Relaxed structures: InGa3N4

In InGa3N4, one N atom in 16 (next to 2 Ga and 2 In) was replaced by C, O or P. All runs used one cell of 32 atoms, in which the atoms and the lattice relaxed.

InGa3N4 (Pmm2), relaxed in r2SCAN+D4:
{"group": "Pmm2", "cell": {"a": 3.245, "b": 6.533, "c": 4.607}, "sites": [["Ga", "1d", 0.5, 0.5, 0.4973], ["Ga", "2g", 0, 0.2599, 0.9997], ["In", "1c", 0.5, 0, 0.4983], ["N", "1a", 0, 0, 0.7942], ["N", "1b", 0, 0.5, 0.7396], ["N", "2h", 0.5, 0.2685, 0.2356]]}

InGa3N4 (Pmm2), relaxed in HSE06:
{"group": "Pmm2", "cell": {"a": 3.255, "b": 6.547, "c": 4.618}, "sites": [["Ga", "1d", 0.5, 0.5, 0.4971], ["Ga", "2g", 0, 0.2596, 0.9997], ["In", "1c", 0.5, 0, 0.4989], ["N", "1a", 0, 0, 0.7921], ["N", "1b", 0, 0.5, 0.7399], ["N", "2h", 0.5, 0.2676, 0.2362]]}

C substituting for N (next to 2 Ga and 2 In) in InGa3N4 (Pmm2), 1 in 16, spin-polarized, relaxed in r2SCAN:
{"group": "Fmm2", "cell": {"a": 12.938, "b": 13.187, "c": 9.305}, "sites": [["C", "4a", 0, 0, 0.095], ["Ga", "8c", 0, 0.13, 0.5024], ["Ga", "8c", 0, 0.1323, 0.9973], ["Ga", "16e", 0.1251, 0.249, 0.2508], ["Ga", "16e", 0.249, 0.1306, 0.0006], ["In", "8d", 0.1227, 0, 0.2568], ["In", "8d", 0.1259, 0, 0.7525], ["N", "4a", 0, 0, 0.6041], ["N", "8b", 0.25, 0.25, 0.1294], ["N", "8c", 0, 0.2491, 0.6296], ["N", "8d", 0.2468, 0, 0.1035], ["N", "16e", 0.1253, 0.1347, 0.3841], ["N", "16e", 0.1261, 0.1357, 0.879]]}

C substituting for N (next to 2 Ga and 2 In) in InGa3N4 (Pmm2), 1 in 16, spin-polarized, relaxed in PBEsol:
{"group": "Fmm2", "cell": {"a": 12.928, "b": 13.17, "c": 9.3}, "sites": [["C", "4a", 0, 0, 0.0968], ["Ga", "8c", 0, 0.1299, 0.502], ["Ga", "8c", 0, 0.1316, 0.9985], ["Ga", "16e", 0.1251, 0.249, 0.2506], ["Ga", "16e", 0.2492, 0.1305, 0.0005], ["In", "8d", 0.1225, 0, 0.2555], ["In", "8d", 0.1256, 0, 0.7532], ["N", "4a", 0, 0, 0.6044], ["N", "8b", 0.25, 0.25, 0.1293], ["N", "8c", 0, 0.2489, 0.6294], ["N", "8d", 0.2477, 0, 0.1035], ["N", "16e", 0.1254, 0.1344, 0.3836], ["N", "16e", 0.1261, 0.1356, 0.8792]]}

C substituting for N (next to 2 Ga and 2 In) in InGa3N4 (Pmm2), 1 in 16, spin-polarized, relaxed in r2SCAN+D4:
{"group": "Fmm2", "cell": {"a": 12.894, "b": 13.147, "c": 9.275}, "sites": [["C", "4a", 0, 0, 0.0949], ["Ga", "8c", 0, 0.13, 0.5024], ["Ga", "8c", 0, 0.1324, 0.9973], ["Ga", "16e", 0.1251, 0.2489, 0.2507], ["Ga", "16e", 0.249, 0.1306, 0.0007], ["In", "8d", 0.1226, 0, 0.2569], ["In", "8d", 0.1259, 0, 0.7526], ["N", "4a", 0, 0, 0.6041], ["N", "8b", 0.25, 0.25, 0.1294], ["N", "8c", 0, 0.2491, 0.6296], ["N", "8d", 0.2468, 0, 0.1034], ["N", "16e", 0.1253, 0.1347, 0.3841], ["N", "16e", 0.1261, 0.1358, 0.879]]}

C substituting for N (next to 2 Ga and 2 In) in InGa3N4 (Pmm2), 1 in 16, spin-polarized, relaxed in HSE06:
{"group": "Fmm2", "cell": {"a": 12.932, "b": 13.174, "c": 9.301}, "sites": [["C", "4a", 0, 0, 0.095], ["Ga", "8c", 0, 0.1299, 0.5025], ["Ga", "8c", 0, 0.1326, 0.9966], ["Ga", "16e", 0.1252, 0.2489, 0.2508], ["Ga", "16e", 0.2489, 0.1304, 0.0007], ["In", "8d", 0.1227, 0, 0.2574], ["In", "8d", 0.1259, 0, 0.7521], ["N", "4a", 0, 0, 0.6051], ["N", "8b", 0.25, 0.25, 0.1293], ["N", "8c", 0, 0.2491, 0.6295], ["N", "8d", 0.2463, 0, 0.1046], ["N", "16e", 0.1253, 0.1343, 0.384], ["N", "16e", 0.1262, 0.1353, 0.8785]]}

O substituting for N (next to 2 Ga and 2 In) in InGa3N4 (Pmm2), 1 in 16, relaxed in r2SCAN:
{"group": "Fmm2", "cell": {"a": 13.025, "b": 13.163, "c": 9.284}, "sites": [["Ga", "8c", 0, 0.1292, 0.5007], ["Ga", "8c", 0, 0.1353, 0.9952], ["Ga", "16e", 0.1256, 0.2498, 0.2515], ["Ga", "16e", 0.2496, 0.1301, 0.0013], ["In", "8d", 0.125, 0, 0.2543], ["In", "8d", 0.1253, 0, 0.7501], ["N", "4a", 0, 0, 0.6031], ["N", "8b", 0.25, 0.25, 0.1305], ["N", "8c", 0, 0.2496, 0.1308], ["N", "8d", 0.2475, 0, 0.1037], ["N", "16e", 0.125, 0.1341, 0.8822], ["N", "16e", 0.125, 0.1348, 0.3828], ["O", "4a", 0, 0, 0.0954]]}

O substituting for N (next to 2 Ga and 2 In) in InGa3N4 (Pmm2), 1 in 16, relaxed in PBEsol:
{"group": "Fmm2", "cell": {"a": 13.02, "b": 13.153, "c": 9.277}, "sites": [["Ga", "8c", 0, 0.1291, 0.5007], ["Ga", "8c", 0, 0.1353, 0.9953], ["Ga", "16e", 0.1255, 0.2498, 0.2512], ["Ga", "16e", 0.2496, 0.1301, 0.0012], ["In", "8d", 0.1253, 0, 0.7502], ["In", "8d", 0.1253, 0, 0.2545], ["N", "4a", 0, 0, 0.6035], ["N", "8b", 0.25, 0.25, 0.1303], ["N", "8c", 0, 0.2498, 0.1307], ["N", "8d", 0.2476, 0, 0.104], ["N", "16e", 0.125, 0.1347, 0.3827], ["N", "16e", 0.1251, 0.1339, 0.8821], ["O", "4a", 0, 0, 0.0963]]}

O substituting for N (next to 2 Ga and 2 In) in InGa3N4 (Pmm2), 1 in 16, relaxed in r2SCAN+D4:
{"group": "Fmm2", "cell": {"a": 12.981, "b": 13.122, "c": 9.254}, "sites": [["Ga", "8c", 0, 0.1293, 0.5007], ["Ga", "8c", 0, 0.1353, 0.9952], ["Ga", "16e", 0.1256, 0.2498, 0.2514], ["Ga", "16e", 0.2496, 0.1301, 0.0013], ["In", "8d", 0.1248, 0, 0.2544], ["In", "8d", 0.1254, 0, 0.7502], ["N", "4a", 0, 0, 0.6031], ["N", "8b", 0.25, 0.25, 0.1305], ["N", "8c", 0, 0.2496, 0.1308], ["N", "8d", 0.2474, 0, 0.1037], ["N", "16e", 0.125, 0.1348, 0.3829], ["N", "16e", 0.125, 0.1341, 0.8822], ["O", "4a", 0, 0, 0.0948]]}

P substituting for N (next to 2 Ga and 2 In) in InGa3N4 (Pmm2), 1 in 16, relaxed in r2SCAN:
{"group": "Fmm2", "cell": {"a": 13.144, "b": 13.349, "c": 9.317}, "sites": [["Ga", "8c", 0, 0.1267, 0.4997], ["Ga", "8c", 0, 0.1476, 0.9874], ["Ga", "16e", 0.1264, 0.2485, 0.2489], ["Ga", "16e", 0.2492, 0.1308, 0.0025], ["In", "8d", 0.122, 0, 0.7534], ["In", "8d", 0.1381, 0, 0.2669], ["N", "4a", 0, 0, 0.6027], ["N", "8b", 0.25, 0.25, 0.1291], ["N", "8c", 0, 0.2441, 0.6296], ["N", "8d", 0.2454, 0, 0.6031], ["N", "16e", 0.1266, 0.1367, 0.3855], ["N", "16e", 0.1273, 0.1373, 0.8772], ["P", "4a", 0, 0, 0.102]]}

P substituting for N (next to 2 Ga and 2 In) in InGa3N4 (Pmm2), 1 in 16, relaxed in PBEsol:
{"group": "Fmm2", "cell": {"a": 13.131, "b": 13.334, "c": 9.312}, "sites": [["Ga", "8c", 0, 0.1265, 0.4998], ["Ga", "8c", 0, 0.148, 0.9871], ["Ga", "16e", 0.1265, 0.2484, 0.2487], ["Ga", "16e", 0.2492, 0.1306, 0.0026], ["In", "8d", 0.122, 0, 0.7539], ["In", "8d", 0.1378, 0, 0.2666], ["N", "4a", 0, 0, 0.6034], ["N", "8b", 0.25, 0.25, 0.1289], ["N", "8c", 0, 0.244, 0.6297], ["N", "8d", 0.2454, 0, 0.6036], ["N", "16e", 0.1266, 0.1365, 0.3855], ["N", "16e", 0.1274, 0.1372, 0.8772], ["P", "4a", 0, 0, 0.1011]]}

P substituting for N (next to 2 Ga and 2 In) in InGa3N4 (Pmm2), 1 in 16, relaxed in r2SCAN+D4:
{"group": "Fmm2", "cell": {"a": 13.1, "b": 13.309, "c": 9.285}, "sites": [["Ga", "8c", 0, 0.1267, 0.4997], ["Ga", "8c", 0, 0.1477, 0.9874], ["Ga", "16e", 0.1264, 0.2485, 0.2488], ["Ga", "16e", 0.2492, 0.1308, 0.0026], ["In", "8d", 0.122, 0, 0.7536], ["In", "8d", 0.1382, 0, 0.2671], ["N", "4a", 0, 0, 0.6026], ["N", "8b", 0.25, 0.25, 0.129], ["N", "8c", 0, 0.2441, 0.6297], ["N", "8d", 0.2454, 0, 0.603], ["N", "16e", 0.1266, 0.1367, 0.3856], ["N", "16e", 0.1274, 0.1373, 0.8772], ["P", "4a", 0, 0, 0.1018]]}

P substituting for N (next to 2 Ga and 2 In) in InGa3N4 (Pmm2), 1 in 16, relaxed in HSE06:
{"group": "Fmm2", "cell": {"a": 13.141, "b": 13.335, "c": 9.31}, "sites": [["Ga", "8c", 0, 0.1265, 0.4999], ["Ga", "8c", 0, 0.1479, 0.9869], ["Ga", "16e", 0.1265, 0.2485, 0.2489], ["Ga", "16e", 0.2492, 0.1306, 0.0026], ["In", "8d", 0.1221, 0, 0.7534], ["In", "8d", 0.1379, 0, 0.2666], ["N", "4a", 0, 0, 0.6039], ["N", "8b", 0.25, 0.25, 0.1289], ["N", "8c", 0, 0.2441, 0.6295], ["N", "8d", 0.2455, 0, 0.6043], ["N", "16e", 0.1267, 0.1362, 0.3853], ["N", "16e", 0.1273, 0.1369, 0.8769], ["P", "4a", 0, 0, 0.102]]}
